InGaBiF (P63mc)

This crystal was derived from InGaBiCl (P63mc; itself made from GaSe by substitution) by replacing Cl by F.

PBE+D3(BJ): plane-wave DFT (GPAW), gave the structure

Computing times, on virtual CPUs of a shared server
Method | k-points | One run
PBE+D3(BJ) (GPAW) | 6×6×2 | 89 s on 2 CPUs
One run is the wall time to compute the 8-atom cell from scratch, at fixed geometry with those k-points, plus any analysis of its bands, orbitals and charges, which differs between methods.

A machine-learned potential finds that this structure, once disturbed, distorts and gains at least 174 meV per atom.

The crystal is hexagonal (P63mc). Its primitive cell in extended XYZ format, in Å:
8
Lattice="4.3931 0 0 -2.1966 3.8046 0 0 0 13.3352" pbc="T T T"
F 2.197 1.268 5.011
F 0 2.536 11.679
Ga 2.197 1.268 11.635
Ga 0 2.536 4.967
In 0 2.536 2.308
In 2.197 1.268 8.975
Bi 0 2.536 7.716
Bi 2.197 1.268 1.049

Formation energy (eV/atom): PBE+D3(BJ) gives −0.546
Volume per atom (Å³): PBE+D3(BJ) gives 27.86

It has no band gap in PBE+D3(BJ).